Crystal record: Mg7S4Se3 (R3m)

This crystal was built from Zn7S4Se3 (R3m; itself made from ZnS by substitution) by replacing Zn by Mg.

We optimised the atoms and lattice with plane-wave PBEsol in VASP, keeping the symmetry. For comparison we relaxed it with the machine-learned potential PET-MAD-S 1.6+D3(BJ).

Computing times, on virtual CPUs of a shared server
Method | k-points | One run
PBEsol (VASP) | 7×7×7 | 4.3 min on 2 CPUs
PET-MAD-S 1.6+D3(BJ) | n/a | under 1 s on 1 CPU
One run is the wall time to compute the 14-atom cell from scratch, at fixed geometry with those k-points, plus any analysis of its bands, orbitals and charges, which differs between methods.

The formation energy's elemental references include the S8 molecule.

The crystal is trigonal (R3m). Its primitive cell in extended XYZ format, in Å:
14
Lattice="-2.0457 -3.5432 0 4.0913 0 0 -2.0457 1.1811 23.1989" pbc="T T T"
S 0 -2.362 20.854
S 0 0 10.68
S 0 0 4.015
S 0 -2.362 0.831
Mg 0 0 0.108
Mg 0 0 20.112
Mg -2.046 -1.181 16.613
Mg 0 0 13.123
Mg 2.046 -1.181 9.956
Mg 0 0 6.468
Mg 0 -2.362 3.271
Se 0 0 17.537
Se -2.046 -1.181 14.041
Se 2.046 -1.181 7.384

Property | PBEsol | PET-MAD-S 1.6+D3(BJ)
Band gap (eV) | 2.62 | n/a
Formation energy (eV/atom) | −1.323 | −1.608
Volume per atom (Å³) | 24.02 | 23.83
Bulk modulus (GPa) | n/a | 54
Harmonic-mean electron mass (m_e) | 0.225 | n/a
Harmonic-mean hole mass (m_e) | 0.75 | n/a

In PBEsol the gap is direct; the valence edge is mainly Se p; the conduction edge is mainly S s and Mg s.

At 0 K, PET-MAD-S 1.6+D3(BJ) finds no imaginary vibration in a supercell of 56 atoms.